Relaxed structures: HfZrTi2O8

A uniaxial stress strained HfZrTi2O8 along [001]. Positive strain is tensile. Indices refer to the conventional cell of the ordered crystal (Pm). The atoms and the rest of the lattice relaxed, so that the only stress is the imposed one.

HfZrTi2O8 (Pm), -1% uniaxial strain along [001], relaxed in PBE (VASP):
{"group": "Pm", "cell": {"a": 6.278, "b": 3.911, "c": 9.287, "beta": 91.2}, "sites": [["Hf", "1a", 0.4887, 0, 0.1479], ["O", "1a", 0.0108, 0, 0.5819], ["O", "1a", 0.2337, 0, 0.2673], ["O", "1a", 0.5395, 0, 0.9215], ["O", "1a", 0.749, 0, 0.263], ["O", "1b", 0.2496, 0.5, 0.7369], ["O", "1b", 0.462, 0.5, 0.0843], ["O", "1b", 0.7653, 0.5, 0.7303], ["O", "1b", 0.9899, 0.5, 0.4168], ["Ti", "1a", 0.9953, 0, 0.3718], ["Ti", "1b", 0.0047, 0.5, 0.6259], ["Zr", "1b", 0.5115, 0.5, 0.8525]]}

HfZrTi2O8 (Pm), +1% uniaxial strain along [001], relaxed in PBE (VASP):
{"group": "Pm", "cell": {"a": 6.196, "b": 3.88, "c": 9.475, "beta": 91.57}, "sites": [["Hf", "1a", 0.4864, 0, 0.1464], ["O", "1a", 0.0142, 0, 0.5801], ["O", "1a", 0.2357, 0, 0.27], ["O", "1a", 0.5518, 0, 0.9245], ["O", "1a", 0.7497, 0, 0.26], ["O", "1b", 0.2487, 0.5, 0.74], ["O", "1b", 0.4498, 0.5, 0.081], ["O", "1b", 0.7632, 0.5, 0.7275], ["O", "1b", 0.9866, 0.5, 0.4186], ["Ti", "1a", 0.9955, 0, 0.3722], ["Ti", "1b", 0.0044, 0.5, 0.6255], ["Zr", "1b", 0.5139, 0.5, 0.854]]}

HfZrTi2O8 (Pm), +2% uniaxial strain along [001], relaxed in PBE (VASP):
{"group": "Pm", "cell": {"a": 6.155, "b": 3.864, "c": 9.569, "beta": 91.71}, "sites": [["Hf", "1a", 0.4852, 0, 0.1457], ["O", "1a", 0.0161, 0, 0.5793], ["O", "1a", 0.2366, 0, 0.2712], ["O", "1a", 0.5569, 0, 0.9259], ["O", "1a", 0.75, 0, 0.2587], ["O", "1b", 0.2485, 0.5, 0.7413], ["O", "1b", 0.4446, 0.5, 0.0796], ["O", "1b", 0.7624, 0.5, 0.7265], ["O", "1b", 0.9847, 0.5, 0.4195], ["Ti", "1a", 0.9955, 0, 0.3724], ["Ti", "1b", 0.0045, 0.5, 0.6253], ["Zr", "1b", 0.5151, 0.5, 0.8547]]}

HfZrTi2O8 (Pm), +2% uniaxial strain along [001], other dimensions held, relaxed in PBE (VASP):
{"group": "Pm", "cell": {"a": 6.238, "b": 3.896, "c": 9.569, "beta": 91.41}, "sites": [["Hf", "1a", 0.4888, 0, 0.1473], ["O", "1a", 0.0088, 0, 0.5788], ["O", "1a", 0.2355, 0, 0.2676], ["O", "1a", 0.5384, 0, 0.9237], ["O", "1a", 0.751, 0, 0.2615], ["O", "1b", 0.2484, 0.5, 0.7375], ["O", "1b", 0.4621, 0.5, 0.0821], ["O", "1b", 0.7643, 0.5, 0.7309], ["O", "1b", 0.9913, 0.5, 0.4199], ["Ti", "1a", 0.9967, 0, 0.3716], ["Ti", "1b", 0.0033, 0.5, 0.626], ["Zr", "1b", 0.5113, 0.5, 0.8532]]}
